Relaxed structures: Mn3Fe3GaSi

A uniaxial stress strained Mn3Fe3GaSi along [0001]. Positive strain is tensile. The atoms and the rest of the lattice relaxed, so that the only stress is the imposed one.

Mn3Fe3GaSi (R3m), +0.5% uniaxial strain along [0001], spin-polarized, relaxed in PBE (GPAW) (doubtful):
{"group": "R3m", "cell": {"a": 4.021, "c": 19.975}, "sites": [["Fe", "3a", 0, 0, 0.1298], ["Fe", "3a", 0, 0, 0.3776], ["Fe", "3a", 0, 0, 0.7496], ["Ga", "3a", 0, 0, 0.003], ["Mn", "3a", 0, 0, 0.2518], ["Mn", "3a", 0, 0, 0.6186], ["Mn", "3a", 0, 0, 0.873], ["Si", "3a", 0, 0, 0.4967]]}

Mn3Fe3GaSi (R3m), +1% uniaxial strain along [0001], spin-polarized, relaxed in PBE (GPAW) (doubtful):
{"group": "R3m", "cell": {"a": 4.018, "c": 20.074}, "sites": [["Fe", "3a", 0, 0, 0.2503], ["Fe", "3a", 0, 0, 0.6224], ["Fe", "3a", 0, 0, 0.8701], ["Ga", "3a", 0, 0, 0.997], ["Mn", "3a", 0, 0, 0.127], ["Mn", "3a", 0, 0, 0.3817], ["Mn", "3a", 0, 0, 0.7481], ["Si", "3a", 0, 0, 0.5034]]}

Mn3Fe3GaSi (R3m), +1.5% uniaxial strain along [0001], spin-polarized, relaxed in PBE (GPAW) (doubtful):
{"group": "R3m", "cell": {"a": 4.015, "c": 20.174}, "sites": [["Fe", "3a", 0, 0, 0.13], ["Fe", "3a", 0, 0, 0.3776], ["Fe", "3a", 0, 0, 0.7498], ["Ga", "3a", 0, 0, 0.0031], ["Mn", "3a", 0, 0, 0.2519], ["Mn", "3a", 0, 0, 0.6181], ["Mn", "3a", 0, 0, 0.873], ["Si", "3a", 0, 0, 0.4965]]}

Mn3Fe3GaSi (R3m), +1.5% uniaxial strain along [0001], other dimensions held, spin-polarized, relaxed in PBE (GPAW) (doubtful):
{"group": "R3m", "cell": {"a": 4.025, "c": 20.174}, "sites": [["Fe", "3a", 0, 0, 0.13], ["Fe", "3a", 0, 0, 0.3776], ["Fe", "3a", 0, 0, 0.7498], ["Ga", "3a", 0, 0, 0.0032], ["Mn", "3a", 0, 0, 0.2519], ["Mn", "3a", 0, 0, 0.6181], ["Mn", "3a", 0, 0, 0.8731], ["Si", "3a", 0, 0, 0.4964]]}
